Relaxed structures: Ba2GeO2Te2

Films of Ba2GeO2Te2 with (010) faces were cut to different thicknesses. Each has the bulk's composition, and bare surfaces. Indices refer to the conventional cell of the ordered crystal (P21/m). The in-plane lattice was held at the bulk's, and all atoms relaxed.

The (010) surface of Ba2GeO2Te2 (P21/m), 6.4 Å film, relaxed in PBEsol:
14
Lattice="8.1731 -0.0004 0 -1.967 6.8026 0 0 0 18.9934" pbc="T T F"
Te 3.671 2.636 6.918
O -0.251 6.318 7.369
Ba 5.566 5.518 7.603
Ge 1.919 1.142 8.028
Te -0.473 2.146 8.067
Ba 1.398 5.017 8.79
O 3.704 6.003 9.295
O 2.502 0.8 9.698
Ba 4.809 1.785 10.203
Te 6.679 4.657 10.926
Ge 4.287 5.66 10.966
Ba 0.64 1.285 11.391
O 6.457 0.484 11.624
Te 2.536 4.166 12.075

The (010) surface of Ba2GeO2Te2 (P21/m), 6.4 Å film, relaxed in r2SCAN:
14
Lattice="8.3336 -0.0137 0 -2.0166 6.8881 0 0 0 18.9934" pbc="T T F"
Te 3.697 2.631 6.888
O -0.272 6.406 7.391
Ba 5.675 5.566 7.574
Ge 1.956 1.141 8.031
Te -0.435 2.16 8.047
Ba 1.42 5.083 8.788
O 3.779 6.043 9.299
O 2.538 0.831 9.695
Ba 4.897 1.792 10.205
Te 6.752 4.714 10.946
Ge 4.361 5.734 10.963
Ba 0.642 1.309 11.419
O 6.589 0.468 11.602
Te 2.62 4.244 12.105

The (010) surface of Ba2GeO2Te2 (P21/m), 9.6 Å film, relaxed in PBEsol:
21
Lattice="8.1731 -0.0004 0 -1.967 6.8026 0 0 0 22.1814" pbc="T T F"
O -0.061 6.675 7.073
Te 4.221 2.713 7.258
Ba 5.955 5.718 7.835
Ge 2.087 1.444 7.918
Te -0.246 2.516 7.851
Ba 1.916 5.532 8.076
O 2.438 0.749 9.545
O 4.073 6.462 9.644
Ba 0.409 1.141 11.091
Ba 4.352 1.513 11.091
Te 1.933 4.139 11.091
Te 6.519 4.404 11.091
Ge 4.151 5.404 11.091
O 4.073 6.462 12.538
O 2.438 0.749 12.637
Ba 1.916 5.532 14.106
Ge 2.087 1.444 14.264
Te -0.246 2.516 14.331
Ba 5.955 5.718 14.347
Te 4.221 2.713 14.923
O -0.061 6.675 15.109

The (010) surface of Ba2GeO2Te2 (P21/m), 9.6 Å film, relaxed in r2SCAN:
21
Lattice="8.3336 -0.0137 0 -2.0166 6.8881 0 0 0 22.1814" pbc="T T F"
O -0.058 6.732 7.079
Te 4.233 2.701 7.166
Te -0.191 2.523 7.717
Ba 6.094 5.73 7.802
Ge 2.119 1.428 7.884
Ba 1.978 5.595 7.996
O 2.436 0.812 9.53
O 4.176 6.541 9.643
Ba 0.385 1.227 11.091
Ba 4.38 1.515 11.091
Te 2.002 4.265 11.091
Te 6.574 4.449 11.091
Ge 4.231 5.51 11.091
O 4.176 6.541 12.539
O 2.436 0.812 12.652
Ba 1.978 5.595 14.186
Ge 2.119 1.428 14.297
Ba 6.094 5.73 14.38
Te -0.191 2.523 14.464
Te 4.233 2.701 15.015
O -0.058 6.732 15.102

The (010) surface of Ba2GeO2Te2 (P21/m), 12.8 Å film, relaxed in r2SCAN:
28
Lattice="8.3336 -0.0137 0 -2.0166 6.8881 0 0 0 25.3694" pbc="T T F"
Te 4.02 2.233 6.414
Te -0.319 1.847 7.261
Ba 6.055 5.234 7.348
O 0.088 6.198 7.605
Ge 2.141 1.064 7.747
Ba 1.812 4.481 8.314
O 4.046 5.758 8.926
O 2.537 1.512 9.419
Ba 5.132 1.397 9.812
Ge 4.482 5.468 10.629
Te 6.775 4.286 10.785
O 6.929 0.139 11.357
Ba 1.068 1.037 11.409
Te 2.2 4.89 11.73
Te 4.117 1.985 13.639
Ba 5.249 5.837 13.96
O -0.612 6.735 14.013
Te -0.458 2.588 14.584
Ge 1.835 1.407 14.74
Ba 1.185 5.477 15.558
O 3.78 5.363 15.95
O 2.271 1.116 16.444
Ba 4.505 2.393 17.056
Ge 4.176 5.811 17.622
O 6.229 0.676 17.765
Ba 0.262 1.641 18.022
Te 6.636 5.027 18.109
Te 2.297 4.641 18.955

The (010) surface of Ba2GeO2Te2 (P21/m), 15.9 Å film, relaxed in PBEsol:
35
Lattice="8.1731 -0.0004 0 -1.967 6.8026 0 0 0 28.5574" pbc="T T F"
O -0.209 6.488 7.136
Te 4.053 2.62 7.236
Ba 5.669 5.68 7.653
Ge 1.973 1.277 7.913
Te -0.364 2.35 7.866
Ba 1.621 5.243 8.324
O 3.862 6.307 9.504
O 2.394 0.69 9.568
Te 6.539 4.392 10.847
Ba 4.39 1.497 10.87
Ge 4.172 5.386 11.017
Ba 0.398 1.12 11.13
Te 1.973 4.148 11.491
O 4.314 6.616 12.323
O 2.281 0.547 12.903
Ge 2.23 1.714 14.279
Te -0.168 2.632 14.279
Te 4.538 2.853 14.279
Ba 6.381 5.83 14.279
Ba 2.458 6.082 14.279
O 2.281 0.547 15.655
O 4.314 6.616 16.234
Te 1.973 4.148 17.066
Ba 0.398 1.12 17.427
Ge 4.172 5.386 17.541
Ba 4.39 1.497 17.687
Te 6.539 4.392 17.711
O 2.394 0.69 18.989
O 3.862 6.307 19.054
Ba 1.621 5.243 20.234
Ge 1.973 1.277 20.645
Te -0.364 2.35 20.692
Ba 5.669 5.68 20.905
Te 4.053 2.62 21.322
O -0.209 6.488 21.422

The (010) surface of Ba2GeO2Te2 (P21/m), 15.9 Å film, relaxed in r2SCAN:
35
Lattice="8.3336 -0.0137 0 -2.0166 6.8881 0 0 0 28.5574" pbc="T T F"
Te 4.092 2.605 7.078
O -0.204 6.58 7.074
Ba 5.821 5.715 7.568
Te -0.292 2.384 7.715
Ge 2.025 1.284 7.831
Ba 1.712 5.339 8.15
O 3.979 6.4 9.448
O 2.425 0.738 9.488
Ba 4.452 1.491 10.823
Te 6.591 4.444 10.806
Ge 4.249 5.484 10.955
Ba 0.403 1.164 11.074
Te 2.052 4.233 11.345
O 4.366 6.671 12.281
O 2.258 0.524 12.903
Ge 2.238 1.667 14.279
Te -0.112 2.694 14.279
Te 4.542 2.803 14.279
Ba 6.416 5.877 14.279
Ba 2.418 6.062 14.279
O 2.258 0.524 15.655
O 4.366 6.671 16.276
Te 2.052 4.233 17.213
Ba 0.403 1.164 17.484
Ge 4.249 5.484 17.603
Ba 4.452 1.491 17.734
Te 6.591 4.444 17.752
O 2.425 0.738 19.069
O 3.979 6.4 19.11
Ba 1.712 5.339 20.407
Ge 2.025 1.284 20.726
Te -0.292 2.384 20.843
Ba 5.821 5.715 20.989
Te 4.092 2.605 21.479
O -0.204 6.58 21.484
